Computed properties of W2CrRuN4 (P3m1)

This crystal was derived from Mo2CrRuN4 (P3m1; itself made from MoN by substitution) by replacing Mo by W.

r2SCAN: meta-GGA DFT (VASP), gave the structure
PBEsol: plane-wave DFT (VASP), relaxed for itself
RPA@r2SCAN: random-phase approximation (VASP), at the r2SCAN geometry
SevenNet-0: machine-learned potential, relaxed for itself

Computing times, on virtual CPUs of a shared Intel Xeon server
Method | k-points | One run
r2SCAN (VASP) | 15×15×3 | not given
r2SCAN (GPAW) | 15×15×3 | 2.9 min on 8 CPUs
PBEsol (VASP) | 15×15×3 | not given
rMS-RPBEl (VASP) | 15×15×3 | not given
RPA@r2SCAN (VASP) | n/a | not given
SevenNet-0 | n/a | under 1 s on 1 CPU
PBEsol+DMFT (w2dynamics) | 20×20×4 | not given
One run is the wall time to compute the 8-atom cell from scratch, at fixed geometry with those k-points, plus any analysis of its bands, orbitals and charges, which differs between methods. The RPA's time for a cell covers about twenty starts of its program, on the primitive cell and several k-meshes, which count as one run. DMFT's k-points and times are for primitive cells, which can have fewer atoms, and one run covers its bands and all the iterations of its loop.

The properties listed below are for a state with no moment on Cr. The RPA's numerical error is about 5 meV per atom in a crystal with a clear gap and 15 in one without, or at times three times that, so it doesn't resolve smaller differences. Its formation energies count from magnetic elements whose own energies can be 0.1 to 0.2 eV per atom off. The density of states is a broadened average over interpolated bands, and can be 20% or more from the value at the Fermi level itself.

The crystal is trigonal (P3m1). Its primitive cell in POSCAR format:
W2CrRuN4
1.0
2.8154 0 0
-1.4077 2.4382 0
0 0 11.2403
N Cr W Ru
4 1 2 1
Direct
0.3333 0.6667 0.3641
0.6667 0.3333 0.6339
0.6667 0.3333 0.8721
0.3333 0.6667 0.1388
0 0 0.252
0 0 0.7489
0 0 0.0094
0 0 0.4808

Method | Formation energy (eV/atom) | Volume per atom (Å³) | Density of states at E_F (states/eV per atom)
r2SCAN | −0.144 | 9.64 | 0.58
PBEsol | −0.289 | 9.45 | 0.57
RPA@r2SCAN | −0.090 | n/a | n/a
SevenNet-0 | −0.067 | 10.28 | n/a

It has no band gap in r2SCAN, and the states at the Fermi level are mainly Ru d and Cr d. Dynamical mean-field theory (PBEsol+DMFT in w2dynamics; U = 5.7 eV and J = 0.7 eV on Cr d; U = 4.8 eV and J = 0.62 eV on Ru d; a static U of 6 eV on N p) describes the paramagnet at 600 K. Such results depend on U and J, and some true Mott insulators stay metals. The paramagnet is a Fermi liquid. It has a mass enhancement of 1.3 and no large unscreened d moment.

At 0 K, SevenNet-0 finds it unstable, with imaginary vibration at the zone centre (down to 70i cm⁻¹).